Relaxed structures from a DFT study of Zn on Sb's site in Sb2Se3 (Pnma)

They can include metastable forms and reference structures, such as a clean host or a free molecule. Learned potentials proposed many of the starting structures, and made any amorphous part.

A periodic cell (Sb23Se36Zn, net moment 1 μB), relaxed in HSE06:
60
Lattice="0 0 -11.609 0 -11.9659 0 -12.0115 0 0" pbc="T T T"
Sb -4.29 -4.913 -11.173
Sb -4.283 -8.919 -11.135
Sb -4.269 -0.946 -11.142
Se -10.553 -5.183 -11.001
Se -10.513 -1.185 -11.016
Se -11.105 -9.394 -10.84
Se -6.623 -8.937 -10.074
Se -6.626 -4.953 -10.089
Se -6.63 -0.956 -10.108
Sb -11.687 -3.11 -9.757
Sb -11.812 -7.124 -9.593
Zn -11.153 -11.418 -9.376
Se -3.479 -10.929 -9.367
Se -3.484 -6.942 -9.37
Se -3.485 -2.933 -9.371
Se -9.604 -7.075 -8.128
Se -9.538 -3.068 -8.11
Se -9.269 -10.899 -7.93
Sb -5.604 -10.902 -7.785
Sb -5.604 -6.915 -7.784
Sb -5.601 -2.917 -7.768
Se -0.477 -0.778 -7.57
Se -0.683 -5.006 -7.278
Se -0.631 -8.97 -7.221
Se -4.479 -8.906 -6.419
Se -4.476 -4.911 -6.421
Sb -10.215 -1.003 -6.362
Se -4.471 -0.929 -6.409
Sb -10.226 -9.012 -6.253
Sb -10.301 -4.978 -6.322
Sb -1.688 -7.008 -5.513
Sb -1.692 -11 -5.41
Sb -1.756 -3.01 -5.28
Se -7.569 -6.984 -5.156
Se -7.502 -10.976 -5.087
Se -7.552 -2.978 -5.14
Se -11.35 -11.015 -4.358
Se -11.341 -2.975 -4.425
Se -11.429 -6.944 -4.3
Sb -6.442 -4.986 -3.797
Sb -6.369 -1.003 -3.766
Sb -6.434 -8.959 -3.747
Se -2.515 -9.034 -3.666
Se -2.504 -4.901 -3.604
Se -2.444 -0.974 -3.526
Se -8.563 -8.934 -2.179
Sb -0.364 -8.887 -2.223
Se -8.548 -4.96 -2.187
Se -8.503 -0.972 -2.19
Sb -0.368 -4.951 -2.012
Sb -0.283 -0.99 -1.957
Se -5.42 -10.927 -1.462
Se -5.402 -6.931 -1.436
Se -5.385 -2.971 -1.448
Se -1.563 -6.955 -0.783
Se -1.35 -10.878 -0.636
Se -1.525 -2.951 -0.634
Sb -7.763 -10.937 -0.41
Sb -7.756 -6.909 -0.397
Sb -7.746 -2.939 -0.39

A periodic cell (Sb23Se36Zn, charge -1), relaxed in HSE06:
60
Lattice="0 0 -11.609 0 -11.9659 0 -12.0115 0 0" pbc="T T T"
Sb -4.253 -8.937 -11.173
Sb -4.297 -4.957 -11.21
Sb -4.257 -0.973 -11.171
Se -10.351 -8.78 -11.06
Se -10.383 -1.248 -11.076
Se -10.495 -5.026 -10.917
Zn -11.192 -10.986 -10.317
Se -6.624 -8.965 -10.15
Se -6.629 -0.997 -10.153
Se -6.627 -4.978 -10.119
Sb -11.667 -7.024 -9.668
Sb -11.673 -3.007 -9.682
Se -3.516 -10.952 -9.381
Se -3.5 -6.968 -9.386
Se -3.497 -2.968 -9.39
Se -9.839 -10.984 -8.15
Se -9.605 -6.978 -7.966
Se -9.613 -3.021 -7.985
Sb -5.645 -10.929 -7.815
Sb -5.622 -6.931 -7.806
Sb -5.618 -2.959 -7.806
Se -0.776 -8.958 -7.191
Se -0.779 -1.015 -7.181
Se -0.744 -4.984 -7.14
Se -4.495 -8.94 -6.454
Se -4.476 -4.944 -6.453
Se -4.497 -0.946 -6.451
Sb -10.381 -9.064 -6.322
Sb -10.377 -0.956 -6.337
Sb -10.372 -5.016 -6.173
Sb -1.766 -7.015 -5.328
Sb -1.769 -2.934 -5.318
Se -7.564 -11 -5.173
Sb -1.788 -10.955 -5.242
Se -7.546 -7.011 -5.172
Se -7.545 -3.021 -5.174
Se -11.426 -10.972 -4.265
Se -11.437 -7.006 -4.252
Se -11.448 -2.98 -4.234
Sb -6.392 -9.003 -3.852
Sb -6.39 -1.026 -3.851
Sb -6.424 -5.011 -3.793
Se -2.56 -4.98 -3.507
Se -2.532 -9.007 -3.428
Se -2.53 -0.94 -3.424
Se -8.498 -8.973 -2.241
Se -8.552 -4.99 -2.238
Se -8.498 -1.002 -2.239
Sb -0.422 -4.972 -2.041
Sb -0.348 -8.932 -1.925
Sb -0.331 -1.016 -1.947
Se -5.36 -10.961 -1.503
Se -5.358 -6.963 -1.501
Se -5.365 -2.995 -1.505
Se -1.529 -6.964 -0.585
Se -1.523 -2.972 -0.604
Sb -7.698 -10.975 -0.456
Sb -7.73 -7.004 -0.458
Sb -7.733 -2.977 -0.457
Se -1.258 -10.96 -0.334

A periodic cell (Sb23Se36Zn, charge +1), relaxed in DD-RSH-CAM:
60
Lattice="0 0 -11.609 0 -11.9659 0 -12.0115 0 0" pbc="T T T"
Sb -4.293 -4.935 -11.214
Sb -4.254 -8.937 -11.127
Sb -4.262 -0.983 -11.124
Se -10.625 -5.142 -10.957
Se -10.446 -1.226 -11.036
Se -11.581 -9.802 -10.928
Se -6.593 -8.961 -10.066
Se -6.61 -4.963 -10.076
Se -6.63 -0.961 -10.095
Sb -11.757 -3.067 -9.81
Se -3.444 -10.949 -9.365
Sb -11.905 -6.894 -9.366
Se -3.455 -6.949 -9.374
Se -3.467 -2.946 -9.373
Zn -11.286 -11.563 -9.285
Se -9.573 -7.099 -8.201
Se -9.523 -3.013 -8.159
Se -9.315 -10.868 -7.988
Sb -5.571 -10.915 -7.777
Sb -5.586 -6.919 -7.769
Sb -5.584 -2.932 -7.753
Se -0.509 -0.845 -7.499
Se -0.637 -5.064 -7.426
Se -0.651 -8.966 -7.194
Se -4.46 -8.911 -6.393
Sb -10.22 -4.889 -6.434
Se -4.454 -4.926 -6.406
Se -4.451 -0.948 -6.382
Sb -10.199 -9.019 -6.285
Sb -10.202 -0.974 -6.32
Sb -1.739 -7.042 -5.507
Sb -1.682 -10.996 -5.411
Se -7.581 -6.99 -5.192
Se -7.565 -2.997 -5.16
Sb -1.809 -2.902 -5.153
Se -7.509 -10.984 -5.114
Se -11.32 -3.004 -4.493
Se -11.313 -11.002 -4.376
Se -11.451 -6.895 -4.291
Sb -6.455 -8.969 -3.76
Sb -6.453 -5.001 -3.812
Sb -6.366 -1.01 -3.778
Se -2.482 -9.009 -3.672
Se -2.527 -4.849 -3.561
Se -2.388 -0.917 -3.437
Sb -0.255 -8.705 -2.372
Se -8.581 -8.926 -2.169
Se -8.561 -4.98 -2.181
Se -8.499 -0.993 -2.187
Sb -0.374 -4.909 -1.988
Sb -0.113 -0.999 -1.869
Se -5.414 -10.934 -1.492
Se -5.366 -2.984 -1.464
Se -5.395 -6.946 -1.429
Se -1.559 -6.929 -0.838
Se -1.253 -10.807 -0.62
Se -1.521 -2.886 -0.613
Sb -7.745 -10.948 -0.409
Sb -7.748 -6.916 -0.38
Sb -7.729 -2.959 -0.382

A periodic cell (Sb23Se36Zn, net moment 1 μB), relaxed in DD-RSH-CAM:
60
Lattice="0 0 -11.609 0 -11.9659 0 -12.0115 0 0" pbc="T T T"
Sb -4.283 -4.914 -11.17
Sb -4.277 -8.92 -11.134
Sb -4.263 -0.946 -11.142
Se -10.55 -5.185 -11.009
Se -10.509 -1.195 -11.028
Se -11.077 -9.366 -10.862
Se -6.628 -8.936 -10.069
Se -6.631 -4.953 -10.084
Se -6.634 -0.954 -10.104
Sb -11.699 -3.112 -9.759
Sb -11.817 -7.124 -9.597
Zn -11.185 -11.404 -9.381
Se -3.47 -10.929 -9.362
Se -3.475 -6.943 -9.363
Se -3.475 -2.933 -9.365
Se -9.596 -7.07 -8.132
Se -9.53 -3.067 -8.116
Se -9.267 -10.899 -7.932
Sb -5.613 -10.902 -7.784
Sb -5.613 -6.913 -7.783
Sb -5.61 -2.916 -7.768
Se -0.49 -0.795 -7.559
Se -0.687 -5.003 -7.279
Se -0.632 -8.973 -7.226
Se -4.479 -8.904 -6.412
Se -4.476 -4.908 -6.412
Sb -10.212 -1.009 -6.359
Se -4.47 -0.928 -6.401
Sb -10.296 -4.979 -6.323
Sb -10.219 -9.006 -6.249
Sb -1.697 -7.005 -5.508
Sb -1.699 -11 -5.408
Sb -1.761 -3.011 -5.279
Se -7.569 -6.987 -5.166
Se -7.5 -10.977 -5.094
Se -7.551 -2.977 -5.148
Se -11.346 -11.014 -4.355
Se -11.336 -2.979 -4.418
Se -11.422 -6.945 -4.297
Sb -6.434 -4.987 -3.798
Sb -6.356 -1.002 -3.766
Sb -6.425 -8.959 -3.747
Se -2.522 -9.03 -3.661
Se -2.508 -4.909 -3.598
Se -2.454 -0.973 -3.521
Se -8.573 -8.933 -2.185
Sb -0.358 -8.894 -2.22
Se -8.558 -4.959 -2.193
Se -8.509 -0.971 -2.198
Sb -0.355 -4.954 -2.009
Sb -0.273 -0.991 -1.96
Se -5.416 -10.926 -1.465
Se -5.378 -2.972 -1.453
Se -5.399 -6.929 -1.439
Se -1.566 -6.957 -0.777
Se -1.356 -10.889 -0.636
Se -1.528 -2.952 -0.629
Sb -7.77 -10.936 -0.411
Sb -7.763 -6.911 -0.397
Sb -7.75 -2.939 -0.392

A periodic cell (Sb23Se36Zn, charge -1), relaxed in DD-RSH-CAM:
60
Lattice="0 0 -11.609 0 -11.9659 0 -12.0115 0 0" pbc="T T T"
Sb -4.248 -8.938 -11.172
Sb -4.29 -4.958 -11.207
Sb -4.252 -0.973 -11.17
Se -10.351 -8.772 -11.068
Se -10.383 -1.262 -11.085
Se -10.497 -5.028 -10.922
Zn -11.218 -10.988 -10.3
Se -6.629 -8.965 -10.145
Se -6.631 -4.978 -10.114
Se -6.634 -0.997 -10.148
Sb -11.68 -7.022 -9.67
Sb -11.687 -3.011 -9.684
Se -3.508 -10.952 -9.375
Se -3.492 -6.968 -9.38
Se -3.488 -2.968 -9.383
Se -9.812 -10.983 -8.137
Se -9.599 -6.977 -7.972
Se -9.607 -3.022 -7.992
Sb -5.656 -10.928 -7.815
Sb -5.631 -6.93 -7.803
Sb -5.627 -2.958 -7.804
Se -0.774 -8.961 -7.195
Se -0.776 -1.011 -7.186
Se -0.746 -4.983 -7.144
Se -4.493 -8.94 -6.446
Se -4.475 -4.942 -6.444
Se -4.496 -0.943 -6.443
Sb -10.373 -9.057 -6.313
Sb -10.369 -0.962 -6.329
Sb -10.365 -5.015 -6.174
Sb -1.771 -7.015 -5.329
Sb -1.776 -2.933 -5.32
Se -7.564 -11.002 -5.18
Sb -1.792 -10.955 -5.245
Se -7.546 -7.012 -5.18
Se -7.545 -3.023 -5.181
Se -11.421 -10.972 -4.261
Se -11.434 -7.003 -4.246
Se -11.446 -2.984 -4.228
Sb -6.383 -9.004 -3.854
Sb -6.381 -1.027 -3.853
Sb -6.416 -5.012 -3.795
Se -2.559 -4.978 -3.504
Se -2.539 -9.004 -3.429
Se -2.537 -0.942 -3.423
Se -8.506 -8.973 -2.249
Se -8.561 -4.99 -2.245
Se -8.506 -1.001 -2.246
Sb -0.411 -4.972 -2.038
Sb -0.341 -8.931 -1.926
Sb -0.324 -1.016 -1.949
Se -5.354 -10.961 -1.509
Se -5.352 -6.962 -1.507
Se -5.359 -2.995 -1.512
Se -1.532 -6.964 -0.579
Se -1.526 -2.97 -0.599
Sb -7.702 -10.973 -0.458
Sb -7.734 -7.004 -0.46
Sb -7.738 -2.978 -0.459
Se -1.278 -10.959 -0.342
